Crystal record: Co4Ga3Al (R-3m)

Co4Ga3Al was modelled from Co4Ga3Sn (R-3m) by replacing Sn by Al.

We optimised the atoms and lattice with plane-wave r2SCAN in our DFT code, keeping the symmetry. For comparison we relaxed it with the hybrid HSE06 (our DFT code) and PBEsol (our DFT code).

Computing times, on virtual CPUs of a shared AMD EPYC server
Method | k-points | One run
r2SCAN (our DFT code) | 12×12×12 | 90 s on 1 CPU
PBEsol (our DFT code) | 12×12×12 | 61 s on 1 CPU
MVS (VASP) | 12×12×12 | not given
r2SCAN (our DFT code, second run) | 12×12×12 | 56 s on 1 CPU
HSE06 (our DFT code) | 10×10×10 | 94 s on 12 CPUs
PBEsol+DMFT (w2dynamics) | 10×10×10 | not given
One run is the wall time to compute the 8-atom cell from scratch, at fixed geometry with those k-points, plus any analysis of its bands, orbitals and charges, which differs between methods. DMFT's k-points and times are for primitive cells, which can have fewer atoms, and one run covers its bands and all the iterations of its loop.

The properties listed below are for a state with no moment on Co. HSE06 tends to make a metal's bands too wide and its moments too large, so a GGA is often nearer to measurement. The density of states is a broadened average over interpolated bands, and can be 20% or more from the value at the Fermi level itself.

Property | r2SCAN | HSE06 | PBEsol
Formation energy (eV/atom) | −0.270 | −0.166 | −0.407
Volume per atom (Å³) | 11.43 | 11.34 | 11.39
Bulk modulus (GPa) | 202 | n/a | 200
Density of states at E_F (states/eV per atom) | 0.57 | 0.25 | 0.65
Shear modulus (GPa) | 102 | n/a | 88
Debye temperature from elasticity (K) | 509 | n/a | 472

It has no band gap in r2SCAN, and the states at the Fermi level are mainly Co d. It has none in HSE06 either. The hybrid HISS in our DFT code has no result, as it relaxes the parent to another structure. Dynamical mean-field theory (PBEsol+DMFT in w2dynamics; U = 7.3 eV and J = 0.88 eV on Co d) describes the paramagnet at 600 K. Such results depend on U and J. The paramagnet is a Fermi liquid. It has a mass enhancement of 1.5 and no large unscreened d moment.

At 0 K, PBEsol finds no imaginary vibration at the zone centre.

The crystal is trigonal (R-3m). Its primitive cell in JSON:
{"lattice_angstrom": [[-2.0071, 3.4763, 0.0], [2.0071, 3.4763, 0.0], [-2.0071, -1.1588, -6.5548]], "species": ["Co", "Co", "Co", "Co", "Ga", "Ga", "Ga", "Al"], "fractional": [[0.1247, 0.7505, 0.6258], [0.8753, 0.2495, 0.3742], [0.3748, 0.2503, 0.8755], [0.6252, 0.7497, 0.1245], [0.0, 0.0, 0.0], [0.2487, 0.5026, 0.2539], [0.7513, 0.4974, 0.7461], [0.5, 0.0, 0.5]]}